Monoclinic Mg7In2Ga2 from first principles

The starting structure is a calculated one from the Alexandria database (agm005569970).

Our DFT code relaxed the cell in PBEsol, with our DFT code's soft PAW datasets, plane waves to 420 eV, Gaussian smearing of 0.1 eV. That geometry also served for the hybrid HSE06 (our DFT code). A copy was also relaxed with the machine-learned potential PET-OMat-S.

Computing times, on virtual CPUs of a shared AMD EPYC server
Method | k-points | One run
PBEsol (our DFT code) | 6×6×4 | 41 s on 1 CPU
r2SCAN (VASP) | 6×6×4 | not given
rMS-RPBEl (VASP) | 6×6×4 | not given
HSE06 (our DFT code) | 6×6×4 | 69 s on 6 CPUs
PET-OMat-S | n/a | under 1 s on 1 CPU
One run is the wall time to compute the 11-atom cell from scratch, at fixed geometry with those k-points, plus any analysis of its bands, orbitals and charges, which differs between methods.

HSE06 tends to make a metal's bands too wide and its moments too large, so a GGA is often nearer to measurement. The density of states is a broadened average over interpolated bands, and can be 20% or more from the value at the Fermi level itself.

data_Mg7In2Ga2
_symmetry_space_group_name_H-M 'C2/m'
_symmetry_Int_Tables_number 12
_cell_length_a 7.092
_cell_length_b 8.498
_cell_length_c 8.165
_cell_angle_alpha 90
_cell_angle_beta 105.1
_cell_angle_gamma 90
loop_
_atom_site_label
_atom_site_fract_x
_atom_site_fract_y
_atom_site_fract_z
Mg1 0 0 0
Mg2 0.1272 0 0.3809
Mg3 0.2204 0.3118 0.1782
Ga1 0.3917 0 0.1563
In1 0 0.312 0.5

At 0 K, PBEsol finds almost no stiffness against one strain.

Property | Method and value
Formation energy (eV/atom) | PBEsol gives −0.083, PET-OMat-S gives −0.066
Volume per atom (Å³) | PBEsol gives 21.60, PET-OMat-S gives 22.32
Bulk modulus (GPa) | PET-OMat-S gives 39
Density of states within 0.4 eV of E_F (states/eV per atom) | PBEsol gives 0.36, HSE06 gives 0.31
Highest phonon at Γ (cm⁻¹) | PBEsol gives 287, PET-OMat-S gives 267

It has no band gap in PBEsol. It has none in HSE06 either.